Relaxed structures: CrMnNi6

In CrMnNi6, every Ni atom was replaced by Cu, Pd or Pt. Each began in the structure of CrMnNi6, and the atoms and the lattice relaxed within its symmetry.

CrMnPd6 (P4/mmm), held on the lattice of CrMnNi6, spin-polarized, relaxed in PBEsol (VASP):
{"group": "P4/mmm", "cell": {"a": 3.493, "c": 7.001}, "sites": [["Cr", "1a", 0, 0, 0], ["Mn", "1b", 0, 0, 0.5], ["Pd", "1c", 0.5, 0.5, 0], ["Pd", "1d", 0.5, 0.5, 0.5], ["Pd", "4i", 0, 0.5, 0.2488]]}
